Monoclinic SnPb7Se4Te4 from first principles

This crystal was derived from SnGe7Se4Te4 (Pm; itself made from GeTe by substitution) by replacing Ge by Pb.

Method
The geometry is from r2SCAN+rVV10 (VASP, 500 eV cutoff) under symmetry constraints. Single-point runs followed with the hybrid HSE06 (VASP) and N12 (VASP). Values from rev-vdW-DF2 (VASP) follow a separate relaxation.

Computing times, on virtual CPUs of a shared Intel Xeon server
Method | k-points | One run
r2SCAN+rVV10 (VASP) | 4×7×3 | 9.9 min on 16 CPUs
rev-vdW-DF2 (VASP) | 4×7×3 | 4.3 min on 12 CPUs
N12 (VASP) | 4×7×3 | 9 min on 4 CPUs
HSE06 (VASP) | 2×4×2 | 30 min on 16 CPUs
One run is the wall time to compute the 16-atom cell from scratch, at fixed geometry with those k-points, plus any analysis of its bands, orbitals and charges, which differs between methods.

An atom moved by 1.2 Å as the cell relaxed, so its bonds may not be those that it was built with. Spin-orbit coupling is left out of the properties listed below, though the crystal holds Pb and Te. N12 is a nonseparable gradient functional of the Minnesota family, fitted to molecules and solids. N12 typically makes a semiconductor's gap 0.9 eV too narrow.

Structure
The crystal is monoclinic, Pm (No. 6), with a = 8.915 Å, b = 4.453 Å, c = 13.365 Å, β = 109.3°. Its sites are Pb 1a (0.190, 0, 0.6167), 1a (0.925, 0, 0.1214), 1b (0.820, 1/2, 0.3666), 1b (0.048, 1/2, 0.8743), 1a (0.451, 0, 0.1253), 1b (0.302, 1/2, 0.3817), 1b (0.572, 1/2, 0.8734); Se 1b (0.688, 1/2, 0.1217), 1b (0.453, 1/2, 0.6307), 1a (0.815, 0, 0.8779), 1a (0.059, 0, 0.3714); Sn 1a (0.673, 0, 0.6304); Te 1a (0.312, 0, 0.8722), 1a (0.566, 0, 0.3841), 1b (0.193, 1/2, 0.1306), 1b (0.935, 1/2, 0.6217). Sn has 3 Se at 2.97 to 3.13 and 3 Te at 3.11 to 3.26 Å.

Properties
Method | Band gap (eV) | Formation energy (eV/atom) | Volume per atom (Å³)
r2SCAN+rVV10 | 0.55 | −0.548 | 31.31
HSE06 | 0.72 | n/a | n/a
rev-vdW-DF2 | 0.35 | −0.465 | 31.59
N12 | 0.39 | n/a | n/a

In r2SCAN+rVV10 the gap is direct.